Crystal record: Y3Fe6NiB2 (P63/mmc)

The starting structure is that of Y3Ni7B2 (P63/mmc), with the Ni on one of its sites replaced by Fe.

Method
VASP relaxed the atoms and the lattice in PBE, with PBE PAW potentials (B, Fe_pv, Ni_pv, Y_sv), a 520 eV cutoff, Gaussian smearing of 0.1 eV and 6×6×2 k-points along the computed cell's own vectors. The spins are collinear and spin–orbit coupling is left out, so no moment has an orbital part. An atom's moment is the part within a sphere round it, so the atoms' moments needn't add up to the cell's. In a test, such moments on V to Ni lay typically 0.2 to 0.4 μB from measured ordered moments. In a test, a search of spin orders like the one below ended with antiparallel spins for three in four known antiferromagnets, and with parallel ones for seven in eight ferromagnets.

Computing times, on virtual CPUs of a shared server
Method | k-points | Work | Runs | Total CPU time
PBE (VASP) | 6×6×2 | 1 cell of 24 atoms, relaxed | 5 | 6.6 h
A total includes any relaxation, mostly from another method's geometry, and further runs for band edges, spin states, other properties or references, whose cells and meshes can differ.

The PBE formation energy is against the pure elements, each relaxed by the same method, and has no fitted corrections. In a test on known compounds, such values lay typically 0.05 eV per atom from measured enthalpies, and over 0.18 in one case of ten. It doesn't show whether the crystal is stable against other compounds.

Results
Net spin moment of the 24-atom cell: PBE gives 19.73 μB
Formation energy: PBE gives −0.251 eV/atom
Volume: PBE gives 13.68 Å³ per atom

In PBE the state given has parallel spins, and no gap or one of under 0.1 eV. Its spins started with sizes of 3 μB on Fe and 1.5 μB on Ni. The crystal was first relaxed from a start with parallel spins, and two other patterns of signs were then tried at that geometry. The first state is the one given. The nearest other had antiparallel spins that cancel, and lay 15 meV per atom of Fe or Ni above it. An order that wasn't tried may lie lower. The relaxation kept the symmetry of the atoms and their starting spins. Any distortions of under 0.02 Å were then averaged out.

Structure
The crystal is hexagonal (P63/mmc). Its 24-atom cell in JSON:
{"lattice_angstrom": [[5.0994, 0.0, 0.0], [-2.5497, 4.4162, 0.0], [0.0, 0.0, 14.5837]], "species": ["B", "B", "B", "B", "Fe", "Fe", "Fe", "Fe", "Fe", "Fe", "Fe", "Fe", "Fe", "Fe", "Fe", "Fe", "Ni", "Ni", "Y", "Y", "Y", "Y", "Y", "Y"], "fractional": [[0.3333, 0.6667, 0.25], [0.6667, 0.3333, 0.75], [0.0, 0.0, 0.25], [0.0, 0.0, 0.75], [0.1668, 0.8332, 0.3526], [0.1668, 0.3337, 0.3526], [0.6663, 0.8332, 0.3526], [0.8332, 0.1668, 0.6474], [0.8332, 0.6663, 0.6474], [0.3337, 0.1668, 0.6474], [0.8332, 0.1668, 0.8526], [0.8332, 0.6663, 0.8526], [0.3337, 0.1668, 0.8526], [0.1668, 0.8332, 0.1474], [0.1668, 0.3337, 0.1474], [0.6663, 0.8332, 0.1474], [0.0, 0.0, 0.5], [0.0, 0.0, 0.0], [0.3333, 0.6667, 0.9662], [0.6667, 0.3333, 0.0338], [0.6667, 0.3333, 0.4662], [0.3333, 0.6667, 0.5338], [0.3333, 0.6667, 0.75], [0.6667, 0.3333, 0.25]]}

Spin moments in μB, in the same order of atoms:
PBE: −0.10 −0.10 −0.13 −0.13 1.82 1.82 1.82 1.82 1.82 1.82 1.82 1.82 1.82 1.82 1.82 1.82 0.47 0.47 −0.32 −0.32 −0.32 −0.32 −0.28 −0.28